Crystal record: Cs2NaPb3I9 (P-3m1)

Cs2NaPb3I9 was built from CsSnI3 (Pm-3m) by replacing 33.3% of the Cs by Rb in an ordered pattern, then replacing Sn by Pb, then replacing Rb by Na.

Quantum ESPRESSO relaxed the cell in PBE, with GBRV 1.5 ultrasoft PBE pseudopotentials, cutoffs of 45 Ry for the orbitals and 360 Ry for the density, and Gaussian smearing of 0.02 eV. That geometry also served for the hybrid HSE06 (our DFT code). A copy was also relaxed with the machine-learned potential PET-OMAD-S.

Computing times, on virtual CPUs of a shared Intel Xeon (Granite Rapids) server
Method | k-points | One run
PBE (Quantum ESPRESSO) | 3×3×2 | 3.4 min on 8 CPUs
HSE06 (our DFT code) | 2×2×1 | not given
PET-OMAD-S | n/a | under 1 s on 1 CPU
One run is the wall time to compute the 15-atom cell from scratch, at fixed geometry with those k-points, plus any analysis of its bands, orbitals and charges, which differs between methods.

A machine-learned potential finds that this structure, once disturbed, distorts and gains at least 59 meV per atom. Spin-orbit coupling is left out of the properties listed below, though the crystal holds I and Pb. The formation energy's elemental references include the I2 molecule.

Property | PBE | HSE06 | PET-OMAD-S
Band gap (eV) | 1.52 | 2.01 | n/a
Formation energy (eV/atom) | −1.033 | n/a | −1.022
Volume per atom (Å³) | 51.93 | n/a | 48.62
Highest TO phonon at Γ (cm⁻¹) | n/a | n/a | 126

In PBE the gap is direct; the valence edge is mainly I p and Pb s; the conduction edge is mainly Pb p.

At 0 K, PBE in our DFT code finds it unstable, with imaginary vibration at the zone centre (down to 76i cm⁻¹).

data_Cs2NaPb3I9
_symmetry_space_group_name_H-M 'P-3m1'
_symmetry_Int_Tables_number 164
_cell_length_a 9.016
_cell_length_b 9.016
_cell_length_c 11.065
_cell_angle_alpha 90
_cell_angle_beta 90
_cell_angle_gamma 120
loop_
_atom_site_label
_atom_site_fract_x
_atom_site_fract_y
_atom_site_fract_z
Pb1 0.6667 0.3333 0.3302
Pb2 0 0 0
I1 0 0.5 0.5
I2 0.3229 0.1614 0.1774
Na1 0 0 0.5
Cs1 0.3333 0.6667 0.2018